Relaxed structures: In2AlN3

In In2AlN3, every Al atom was replaced by B, Sc or Ga. Each began in the structure of In2AlN3, and the atoms and the lattice relaxed within its symmetry.

In2ScN3 (Cmc21), relaxed in PBEsol (VASP):
{"group": "Cmc2_1", "cell": {"a": 10.584, "b": 6.102, "c": 5.589}, "sites": [["In", "8b", 0.1657, 0.1699, 0.9866], ["N", "4a", 0, 0.3434, 0.8618], ["N", "8b", 0.1628, 0.1686, 0.3753], ["Sc", "4a", 0, 0.3331, 0.4865]]}

In2GaN3 (Cmc21), relaxed in PBEsol (VASP):
{"group": "Cmc2_1", "cell": {"a": 10.268, "b": 5.922, "c": 5.511}, "sites": [["Ga", "4a", 0, 0.34, 0.4893], ["In", "8b", 0.1629, 0.1713, 0.9882], ["N", "4a", 0, 0.3589, 0.8448], ["N", "8b", 0.1547, 0.1786, 0.3808]]}

In2GaN3 (Cmc21), held on the lattice of In2AlN3, relaxed in PBEsol (VASP):
{"group": "Cmc2_1", "cell": {"a": 10.19, "b": 5.864, "c": 5.447}, "sites": [["Ga", "4a", 0, 0.3399, 0.4892], ["In", "8b", 0.1629, 0.1716, 0.9877], ["N", "4a", 0, 0.359, 0.8449], ["N", "8b", 0.1547, 0.1787, 0.3813]]}
